Relaxed structures: ZrGa2Al

Films of ZrGa2Al with (100) faces were cut to different thicknesses. Each has the bulk's composition, and bare surfaces. The in-plane lattice was held at the bulk's, and all atoms relaxed.

ZrGa2Al (I-4m2), relaxed in PBEsol:
{"group": "I-4m2", "cell": {"a": 3.868, "c": 9.073}, "sites": [["Al", "2d", 0, 0.5, 0.75], ["Ga", "2b", 0, 0, 0.5], ["Ga", "2c", 0, 0.5, 0.25], ["Zr", "2a", 0, 0, 0]]}

ZrGa2Al (I-4m2), relaxed in r2SCAN+SOC:
{"group": "I-4m2", "cell": {"a": 3.887, "c": 9.138}, "sites": [["Al", "2d", 0, 0.5, 0.75], ["Ga", "2b", 0, 0, 0.5], ["Ga", "2c", 0, 0.5, 0.25], ["Zr", "2a", 0, 0, 0]]}

The (100) surface of ZrGa2Al (I-4m2), 3.9 Å film, relaxed in r2SCAN:
8
Lattice="3.8875 0 0 0 9.1388 0 0 0 14.9342" pbc="T T F"
Al 0 6.644 6.38
Ga 1.944 0.487 6.475
Zr 1.944 4.316 6.641
Ga 0 2.261 6.663
Ga 1.944 6.83 8.271
Zr 0 8.886 8.293
Ga 0 5.056 8.459
Al 1.944 2.074 8.555

The (100) surface of ZrGa2Al (I-4m2), 3.9 Å film, relaxed in PBEsol:
8
Lattice="3.8683 0 0 0 9.0731 0 0 0 14.9342" pbc="T T F"
Al 0 6.626 6.406
Ga 1.934 0.411 6.501
Ga 0 2.256 6.648
Zr 1.934 4.316 6.615
Ga 1.934 6.792 8.286
Zr 0 8.853 8.319
Ga 0 4.948 8.433
Al 1.934 2.09 8.528

The (100) surface of ZrGa2Al (I-4m2), 3.9 Å film, relaxed in r2SCAN+SOC:
8
Lattice="3.8873 0 0 0 9.1382 0 0 0 14.9342" pbc="T T F"
Al 0 6.643 6.379
Ga 1.944 0.488 6.475
Zr 1.944 4.316 6.641
Ga 0 2.26 6.663
Ga 1.944 6.829 8.271
Zr 0 8.885 8.293
Ga 0 5.057 8.459
Al 1.944 2.074 8.555

The (100) surface of ZrGa2Al (I-4m2), 5.8 Å film, relaxed in PBEsol:
12
Lattice="3.8683 0 0 0 9.0731 0 0 0 16.8683" pbc="T T F"
Zr 1.934 4.642 6.468
Al 0 6.798 6.466
Ga 1.934 8.665 6.519
Ga 0 2.455 6.64
Zr 0 0.085 8.434
Al 1.934 2.345 8.434
Ga 0 4.653 8.434
Ga 1.934 6.775 8.434
Ga 0 2.455 10.228
Ga 1.934 8.665 10.349
Zr 1.934 4.642 10.401
Al 0 6.798 10.402

The (100) surface of ZrGa2Al (I-4m2), 7.7 Å film, relaxed in r2SCAN:
16
Lattice="3.8875 0 0 0 9.1388 0 0 0 18.8025" pbc="T T F"
Al 0 6.761 6.447
Ga 1.944 8.374 6.354
Zr 1.944 4.692 6.526
Ga 0 2.577 6.606
Zr 0 0.131 8.244
Al 1.944 2.467 8.428
Ga 0 4.671 8.534
Ga 1.944 6.882 8.531
Ga 1.944 0.101 10.268
Ga 0 2.313 10.271
Al 0 7.037 10.374
Zr 1.944 4.7 10.559
Ga 1.944 7.146 12.196
Zr 0 0.122 12.276
Al 1.944 2.192 12.356
Ga 0 3.805 12.448

The (100) surface of ZrGa2Al (I-4m2), 7.7 Å film, relaxed in PBEsol:
16
Lattice="3.8683 0 0 0 9.0731 0 0 0 18.8025" pbc="T T F"
Ga 1.934 8.407 6.382
Zr 1.934 4.643 6.536
Al 0 6.723 6.453
Ga 0 2.525 6.598
Zr 0 0.114 8.287
Al 1.934 2.42 8.431
Ga 0 4.628 8.515
Ga 1.934 6.833 8.518
Ga 1.934 0.092 10.287
Ga 0 2.296 10.285
Al 0 6.956 10.372
Zr 1.934 4.65 10.515
Ga 1.934 7.062 12.205
Zr 0 0.107 12.267
Al 1.934 2.186 12.35
Ga 0 3.87 12.42

The (100) surface of ZrGa2Al (I-4m2), 7.7 Å film, relaxed in r2SCAN+SOC:
16
Lattice="3.8873 0 0 0 9.1382 0 0 0 18.8025" pbc="T T F"
Al 0 6.761 6.447
Ga 1.944 8.373 6.354
Zr 1.944 4.691 6.526
Ga 0 2.577 6.607
Zr 0 0.131 8.244
Al 1.944 2.467 8.428
Ga 0 4.671 8.534
Ga 1.944 6.882 8.531
Ga 1.944 0.102 10.268
Ga 0 2.313 10.272
Al 0 7.036 10.374
Zr 1.944 4.7 10.559
Ga 1.944 7.146 12.196
Zr 0 0.122 12.276
Al 1.944 2.192 12.356
Ga 0 3.804 12.448
